Relaxed structures: TaAsBr

Sheets with different numbers of (0001) layers were taken from layered TaAsBr, stacked as in the bulk. Indices refer to the conventional cell of the ordered crystal (R3m). Each sheet stands free in vacuum, and its atoms and in-plane lattice relaxed.

A sheet of TaAsBr (R3m), 3 layers, relaxed in PBE+D3(BJ) (VASP):
9
Lattice="3.4474 0 0 -1.7237 2.9855 0 0 0 29.0376" pbc="T T F"
As 1.724 0.995 6.485
Ta 0 0 8.073
Br 1.724 0.995 9.929
As 0 0 12.798
Ta 0 1.99 14.389
Br 0 0 16.235
As 0 1.99 19.11
Ta 1.724 0.995 20.706
Br 0 1.99 22.569
